Computed properties of Mg2TaPt4Si3 (P-4m2)

This crystal was built from Ca2TaIr4Si3 (P-4m2) by replacing Ir by Pt, then replacing Ca by Mg.

Method
Structure relaxed by r2SCAN in a DFT program. Relaxed separately: the hybrid HSE06 and PBEsol.

Computing times, on virtual CPUs of a shared AMD EPYC server
Method | k-points | One run
r2SCAN | 8×8×3 | 51 s on 1 CPU
PBEsol | 8×8×3 | 40 s on 1 CPU
r2SCAN+SOC | 8×8×3 | 1.7 min on 2 CPUs
HSE06 | 8×8×3 | 66 s on 6 CPUs
One run is the wall time to compute the 10-atom cell from scratch, at fixed geometry with those k-points, plus any analysis of its bands, orbitals and charges, which differs between methods.

HSE06 tends to make a metal's bands too wide and its moments too large, so a GGA is often nearer to measurement. The density of states is a broadened average over interpolated bands, and can be 20% or more from the value at the Fermi level itself.

Structure
The crystal is tetragonal (P-4m2). Its primitive cell in fractional coordinates:
a, b, c = 3.956, 3.956, 10.793 Å; α, β, γ = 90°, 90°, 90°
Si 0.5 0.5 0
Si 0 0.5 0.6358
Si 0.5 0 0.3642
Mg 0 0.5 0.2542
Mg 0.5 0 0.7458
Ta 0 0 0
Pt 0.5 0.5 0.5
Pt 0 0 0.5
Pt 0 0.5 0.8491
Pt 0.5 0 0.1509

Stability
At 0 K, PBEsol finds no imaginary vibration at the zone centre.

Properties
Property | Method and value
Formation energy (eV/atom) | r2SCAN gives −0.660, HSE06 gives −0.720, PBEsol gives −0.640
Volume per atom (Å³) | r2SCAN gives 16.89, HSE06 gives 16.79, PBEsol gives 16.73
Bulk modulus (GPa) | r2SCAN gives 165, PBEsol gives 164
Density of states at E_F (states/eV per atom) | r2SCAN gives 0.32, HSE06 gives 0.25, PBEsol gives 0.33
Shear modulus (GPa) | r2SCAN gives 35, PBEsol gives 34
Debye temperature from elasticity (K) | r2SCAN gives 238, PBEsol gives 235

It has no band gap in r2SCAN, and the states at the Fermi level are mainly Si p, Pt d and Ta d. It has none in HSE06 either. With 11×11×4 k-points in place of 8×8×3, r2SCAN gives a density of states at E_F of 0.29 states/eV per atom.